Relaxed structures: Fe2B2O5

One point defect at a time was put into Fe2B2O5: Fe-on-B antisite (site 1 of 2); O vacancy (site 2 of 5); O vacancy (site 5 of 5). The perfect cell has 36 atoms. Its lattice was held, and the atoms relaxed.

A neutral Fe-on-B antisite (site 1 of 2) in Fe2B2O5 (P-1), 36-atom cell, spin-polarized, relaxed in PBEsol:
36
Lattice="-6.1216 0.1692 -0.0665 0.3224 -6.4649 -0.168 -2.9465 -2.0749 8.5229" pbc="T T T"
O -2.215 -2.096 0.383
O -5.235 -1.979 0.372
Fe -2.127 -4.253 0.773
Fe -5.237 -4.203 0.854
O -1.9 -6.286 1.131
O -4.889 -6.189 1.152
B -4.911 -1.049 1.321
B -2 -1.178 1.359
O -3.688 -3.832 2.186
O -0.672 -3.817 2.189
O -4.176 -1.481 2.44
Fe -6.647 -5.632 2.456
O -1.418 -1.589 2.575
Fe -3.734 -5.766 2.99
B -3.801 -2.713 3.002
B -7.012 -2.608 2.998
O -5.435 -6.426 3.678
O -2.076 -5.696 3.925
O -6.759 -2.741 4.317
O -3.604 -2.744 4.336
Fe -4.964 -5.418 5.06
B -1.811 -5.787 5.25
Fe -5.254 -2.305 5.452
O -7.443 -6.821 5.696
Fe -2.181 -2.767 5.784
O -4.299 -7.044 5.93
O -1.997 -4.741 6.125
O -5.082 -4.084 6.307
B -6.791 -7.186 6.897
B -3.599 -7.352 7.063
O -6.75 -2.043 7.053
O -3.386 -2.141 7.317
Fe -6.689 -4.092 7.48
Fe -3.472 -4.145 7.5
O -6.585 -6.276 7.89
O -3.465 -6.361 8.016

A neutral O vacancy (site 2 of 5) in Fe2B2O5 (P-1), 36-atom cell, spin-polarized, relaxed in PBEsol:
35
Lattice="-6.1216 0.1692 -0.0665 0.3224 -6.4649 -0.168 -2.9465 -2.0749 8.5229" pbc="T T T"
O -5.203 -1.894 0.317
O -2.1 -2.035 0.382
Fe -2.049 -4.317 0.797
Fe -5.316 -4.159 0.794
O -1.818 -6.232 1.185
O -4.996 -6.165 1.296
B -4.962 -1.032 1.348
B -1.872 -1.098 1.373
O -3.727 -3.806 2.124
O -6.768 -3.654 2.193
O -4.291 -1.47 2.511
O -1.26 -1.519 2.582
Fe -6.44 -5.611 2.788
B -3.869 -2.724 2.987
B -6.948 -2.576 3.039
Fe -3.958 -5.644 3.12
O -2.087 -5.699 3.972
O -3.656 -2.835 4.317
O -6.735 -2.667 4.365
B -4.825 -5.708 5.059
B -1.801 -5.773 5.291
O -4.471 -6.945 5.672
Fe -2.273 -2.772 5.687
Fe -5.275 -2.732 5.686
O -7.522 -6.848 5.758
O -5.049 -4.696 5.966
O -8.023 -4.542 6.107
B -3.777 -7.281 6.855
B -6.804 -7.225 6.919
O -6.802 -2.1 7.058
O -3.761 -2.147 7.058
Fe -3.512 -4.169 7.402
Fe -6.462 -4.123 7.441
O -3.511 -6.375 7.846
O -6.549 -6.333 7.919

A neutral O vacancy (site 5 of 5) in Fe2B2O5 (P-1), 36-atom cell, spin-polarized, relaxed in PBEsol:
35
Lattice="-6.1216 0.1692 -0.0665 0.3224 -6.4649 -0.168 -2.9465 -2.0749 8.5229" pbc="T T T"
O -5.255 -1.913 0.292
O -2.125 -1.979 0.392
Fe -5.368 -4.193 0.742
Fe -2.144 -4.277 0.812
O -4.989 -6.186 1.239
O -1.896 -6.238 1.302
B -4.987 -1.059 1.311
B -1.899 -1.106 1.418
O -3.777 -3.812 2.104
O -0.663 -3.846 2.242
O -4.276 -1.489 2.451
O -1.241 -1.538 2.59
Fe -3.447 -5.739 2.723
Fe -6.356 -5.619 2.747
B -3.898 -2.742 2.967
B -6.952 -2.609 3.04
O -1.95 -5.636 3.976
O -4.951 -6.007 4.142
O -3.69 -2.843 4.291
O -6.754 -2.703 4.365
B -1.772 -5.724 5.312
B -4.689 -5.915 5.475
O -7.46 -6.794 5.739
Fe -5.314 -2.807 5.667
Fe -2.344 -2.724 5.705
O -5.028 -4.724 6.133
O -8.059 -4.496 6.117
B -3.892 -7.001 6.699
O -3.941 -1.892 6.794
B -6.822 -7.211 6.921
O -6.863 -2.092 7.053
Fe -3.548 -4.084 7.416
Fe -6.495 -4.093 7.464
O -6.611 -6.333 7.947
O -3.577 -6.318 7.861
